Relaxed structures: PtAl2

One point defect at a time was put into PtAl2: Al vacancy; Pt vacancy. The perfect cell has 24 atoms. Its lattice was held, and the atoms relaxed.

A neutral Al vacancy in PtAl2 (Fm-3m), 24-atom cell, relaxed in r2SCAN (VASP):
{"group": "F-43m", "cell": {"a": 11.802}, "sites": [["Al", "4a", 0, 0, 0], ["Al", "4b", 0, 0, 0.5], ["Al", "4c", 0.25, 0.25, 0.25], ["Al", "24f", 0, 0, 0.2474], ["Al", "24g", 0.0026, 0.25, 0.75], ["Pt", "16e", 0.1219, 0.1219, 0.6219], ["Pt", "16e", 0.125, 0.125, 0.125]]}

A neutral Pt vacancy in PtAl2 (Fm-3m), 24-atom cell, relaxed in r2SCAN (VASP):
{"group": "Fm-3m", "cell": {"a": 11.802}, "sites": [["Al", "32f", 0.1242, 0.1242, 0.3758], ["Al", "32f", 0.1277, 0.1277, 0.1277], ["Pt", "4b", 0, 0, 0.5], ["Pt", "24d", 0, 0.25, 0.25]]}
